Sr4Ni4Sn2Si3Ge3 (Cm)

This crystal was built from SrNiSi2 (Cmcm) by replacing 25% of the Si by Sn in an ordered pattern, then replacing 50% of the Si by Ge in an ordered pattern.

Our DFT code relaxed the cell in r2SCAN, with our DFT code's soft PAW datasets, plane waves to 500 eV, Gaussian smearing of 0.1 eV. That geometry also served for the hybrid HSE06 (our DFT code). A copy was also relaxed with PBEsol (our DFT code).

Computing times, on virtual CPUs of a shared AMD EPYC server
Method | k-points | One run
r2SCAN (our DFT code) | 6×6×4 | 2.9 min on 2 CPUs
r2SCAN (VASP) | 6×6×4 | not given
PBEsol (our DFT code) | 6×6×4 | 3.6 min on 1 CPU
r2SCAN (our DFT code, second run) | 6×6×4 | 1.8 min on 2 CPUs
HSE06 (our DFT code) | 6×6×4 | 2 min on 12 CPUs
HSEsol (our DFT code) | 6×6×4 | 1.8 min on 12 CPUs
One run is the wall time to compute the 16-atom cell from scratch, at fixed geometry with those k-points, plus any analysis of its bands, orbitals and charges, which differs between methods.

The properties listed below are for a state with no moment on Ni. HSE06 tends to make a metal's bands too wide and its moments too large, so a GGA is often nearer to measurement. The density of states is a broadened average over interpolated bands, and can be 20% or more from the value at the Fermi level itself.

Property | Method and value
Formation energy (eV/atom) | r2SCAN gives −0.511, PBEsol gives −0.545
Volume per atom (Å³) | r2SCAN gives 20.26, PBEsol gives 19.74
Density of states within 0.4 eV of E_F (states/eV per atom) | r2SCAN gives 0.43, HSE06 gives 0.34, PBEsol gives 0.46

It has no band gap in r2SCAN. It has none in HSE06 or HSEsol either.

At 0 K, the machine-learned potential SevenNet-0 finds no imaginary vibration in a supercell of 64 atoms.

data_Sr4Ni4Sn2Si3Ge3
_symmetry_space_group_name_H-M 'Cm'
_symmetry_Int_Tables_number 8
_cell_length_a 8.852
_cell_length_b 8.442
_cell_length_c 8.956
_cell_angle_alpha 90
_cell_angle_beta 104.37
_cell_angle_gamma 90
loop_
_atom_site_label
_atom_site_fract_x
_atom_site_fract_y
_atom_site_fract_z
Sn1 0.3433 0 0.9078
Si1 0.857 0 0.9175
Ge1 0.3985 0.2654 0.0893
Sn2 0.9921 0 0.5002
Ge2 0.5177 0 0.5025
Si2 0.2471 0.2603 0.5033
Ni1 0.29 0 0.6091
Ni2 0.7828 0 0.6518
Ni3 0.4651 0.2395 0.3643
Sr1 0.1866 0 0.22
Sr2 0.6715 0 0.2088
Sr3 0.0689 0.2558 0.7843